Relaxed structures: NbMn8Ru3

One point defect at a time was put into NbMn8Ru3: Mn vacancy (site 1 of 4); Ru-on-Mn antisite (site 2 of 4). The perfect cell has 36 atoms. Its lattice was held, and the atoms relaxed.

A neutral Mn vacancy (site 1 of 4) in NbMn8Ru3 (P3m1), 36-atom cell, relaxed in r2SCAN:
{"group": "P31m", "cell": {"a": 8.04, "c": 7.591}, "sites": [["Mn", "1a", 0, 0, 0.5649], ["Mn", "2b", "1/3", "2/3", 0.0591], ["Mn", "2b", "1/3", "2/3", 0.5646], ["Mn", "3c", 0, 0.1711, 0.8089], ["Mn", "3c", 0, 0.8329, 0.3132], ["Mn", "6d", 0.1558, 0.4915, 0.8092], ["Mn", "6d", 0.1614, 0.6693, 0.3137], ["Nb", "3c", 0, 0.675, 0.0024], ["Ru", "3c", 0, 0.3343, 0.496], ["Ru", "3c", 0, 0.335, 0.1385], ["Ru", "3c", 0, 0.6664, 0.6235]]}

A neutral Mn vacancy (site 1 of 4) in NbMn8Ru3 (P3m1), 36-atom cell, relaxed in PBEsol:
{"group": "P31m", "cell": {"a": 8.004, "c": 7.57}, "sites": [["Mn", "1a", 0, 0, 0.5626], ["Mn", "2b", "1/3", "2/3", 0.0602], ["Mn", "2b", "1/3", "2/3", 0.5644], ["Mn", "3c", 0, 0.1697, 0.8107], ["Mn", "3c", 0, 0.8327, 0.3127], ["Mn", "6d", 0.1567, 0.4914, 0.8094], ["Mn", "6d", 0.1613, 0.6695, 0.3139], ["Nb", "3c", 0, 0.6731, 0.001], ["Ru", "3c", 0, 0.334, 0.4957], ["Ru", "3c", 0, 0.3352, 0.1384], ["Ru", "3c", 0, 0.6666, 0.6232]]}

A neutral Mn vacancy (site 1 of 4) in NbMn8Ru3 (P3m1), 36-atom cell, relaxed in r2SCAN+rVV10:
{"group": "P31m", "cell": {"a": 8.02, "c": 7.572}, "sites": [["Mn", "1a", 0, 0, 0.4355], ["Mn", "2b", "1/3", "2/3", 0.4355], ["Mn", "2b", "1/3", "2/3", 0.9408], ["Mn", "3c", 0, 0.1669, 0.6871], ["Mn", "3c", 0, 0.8291, 0.1907], ["Mn", "6d", 0.156, 0.6645, 0.1908], ["Mn", "6d", 0.1615, 0.4922, 0.6861], ["Nb", "3c", 0, 0.3251, 0.9976], ["Ru", "3c", 0, 0.3335, 0.3766], ["Ru", "3c", 0, 0.665, 0.8618], ["Ru", "3c", 0, 0.6658, 0.5039]]}

A neutral Ru-on-Mn antisite (site 2 of 4) in NbMn8Ru3 (P3m1), 36-atom cell, relaxed in r2SCAN:
{"group": "P31m", "cell": {"a": 8.04, "c": 7.591}, "sites": [["Mn", "1a", 0, 0, 0.0617], ["Mn", "2b", "1/3", "2/3", 0.0625], ["Mn", "2b", "1/3", "2/3", 0.563], ["Mn", "3c", 0, 0.1793, 0.8125], ["Mn", "3c", 0, 0.822, 0.3082], ["Mn", "6d", 0.1577, 0.492, 0.8072], ["Mn", "6d", 0.1591, 0.6655, 0.3149], ["Nb", "3c", 0, 0.666, 0], ["Ru", "1a", 0, 0, 0.5632], ["Ru", "3c", 0, 0.3343, 0.138], ["Ru", "3c", 0, 0.338, 0.4937], ["Ru", "3c", 0, 0.6629, 0.6312]]}

A neutral Ru-on-Mn antisite (site 2 of 4) in NbMn8Ru3 (P3m1), 36-atom cell, relaxed in PBEsol:
{"group": "P31m", "cell": {"a": 8.004, "c": 7.57}, "sites": [["Mn", "1a", 0, 0, 0.0617], ["Mn", "2b", "1/3", "2/3", 0.0623], ["Mn", "2b", "1/3", "2/3", 0.5631], ["Mn", "3c", 0, 0.1786, 0.8131], ["Mn", "3c", 0, 0.8224, 0.3083], ["Mn", "6d", 0.1583, 0.4924, 0.8074], ["Mn", "6d", 0.1593, 0.6655, 0.315], ["Nb", "3c", 0, 0.6659, 0.9995], ["Ru", "1a", 0, 0, 0.5634], ["Ru", "3c", 0, 0.3343, 0.1381], ["Ru", "3c", 0, 0.3378, 0.4931], ["Ru", "3c", 0, 0.6629, 0.6309]]}

A neutral Ru-on-Mn antisite (site 2 of 4) in NbMn8Ru3 (P3m1), 36-atom cell, relaxed in r2SCAN+rVV10:
{"group": "P31m", "cell": {"a": 8.02, "c": 7.572}, "sites": [["Mn", "1a", 0, 0, 0.9382], ["Mn", "2b", "1/3", "2/3", 0.4371], ["Mn", "2b", "1/3", "2/3", 0.9374], ["Mn", "3c", 0, 0.1779, 0.6918], ["Mn", "3c", 0, 0.8208, 0.1873], ["Mn", "6d", 0.1579, 0.6658, 0.1928], ["Mn", "6d", 0.1593, 0.4937, 0.685], ["Nb", "3c", 0, 0.3341, 0], ["Ru", "1a", 0, 0, 0.4368], ["Ru", "3c", 0, 0.337, 0.369], ["Ru", "3c", 0, 0.6622, 0.5062], ["Ru", "3c", 0, 0.6657, 0.8623]]}
